Relaxed structures: Mg17La2

Biaxial strain was applied to Mg17La2 in the (11-20) plane. Positive strain is tensile. The atoms and the rest of the lattice relaxed, so that the only stress is the imposed one.

Mg17La2 (P63/mmc), -1% biaxial strain in the (11-20) plane, relaxed in PBE (VASP):
{"group": "Cmcm", "cell": {"a": 10.411, "b": 17.756, "c": 10.053}, "sites": [["La", "4c", 0, 0.0003, 0.25], ["La", "4c", 0, 0.3326, 0.25], ["Mg", "4b", 0, 0.5, 0], ["Mg", "8d", 0.25, 0.25, 0], ["Mg", "8f", 0, 0.1617, 0.0211], ["Mg", "8f", 0, 0.333, 0.5999], ["Mg", "8g", 0.1459, 0.1824, 0.75], ["Mg", "8g", 0.1529, 0.482, 0.75], ["Mg", "8g", 0.1995, 0.1642, 0.25], ["Mg", "16h", 0.244, 0.0812, 0.5221]]}

Mg17La2 (P63/mmc), -2% biaxial strain in the (11-20) plane, relaxed in PBE (VASP):
{"group": "Cmcm", "cell": {"a": 10.469, "b": 17.577, "c": 9.951}, "sites": [["La", "4c", 0, 0.0004, 0.25], ["La", "4c", 0, 0.3318, 0.25], ["Mg", "4b", 0, 0.5, 0], ["Mg", "8d", 0.25, 0.25, 0], ["Mg", "8f", 0, 0.161, 0.0209], ["Mg", "8f", 0, 0.3328, 0.5996], ["Mg", "8g", 0.145, 0.1827, 0.75], ["Mg", "8g", 0.1523, 0.4817, 0.75], ["Mg", "8g", 0.1989, 0.1639, 0.25], ["Mg", "16h", 0.2443, 0.0813, 0.5231]]}

Mg17La2 (P63/mmc), -3% biaxial strain in the (11-20) plane, relaxed in PBE (VASP):
{"group": "Cmcm", "cell": {"a": 10.529, "b": 17.397, "c": 9.85}, "sites": [["La", "4c", 0, 0.0006, 0.25], ["La", "4c", 0, 0.331, 0.25], ["Mg", "4b", 0, 0.5, 0], ["Mg", "8d", 0.25, 0.25, 0], ["Mg", "8f", 0, 0.1603, 0.0206], ["Mg", "8f", 0, 0.3325, 0.5993], ["Mg", "8g", 0.144, 0.1831, 0.75], ["Mg", "8g", 0.1516, 0.4811, 0.75], ["Mg", "8g", 0.1979, 0.1636, 0.25], ["Mg", "16h", 0.2447, 0.0813, 0.5242]]}

Mg17La2 (P63/mmc), -3% biaxial strain in the (11-20) plane, other dimensions held, relaxed in PBE (VASP):
{"group": "Cmcm", "cell": {"a": 10.355, "b": 17.397, "c": 9.85}, "sites": [["La", "4c", 0, 0.0003, 0.25], ["La", "4c", 0, 0.3318, 0.25], ["Mg", "4b", 0, 0.5, 0], ["Mg", "8d", 0.25, 0.25, 0], ["Mg", "8f", 0, 0.1609, 0.0213], ["Mg", "8f", 0, 0.3328, 0.5997], ["Mg", "8g", 0.1449, 0.1827, 0.75], ["Mg", "8g", 0.1523, 0.4816, 0.75], ["Mg", "8g", 0.199, 0.1639, 0.25], ["Mg", "16h", 0.2443, 0.0812, 0.5234]]}
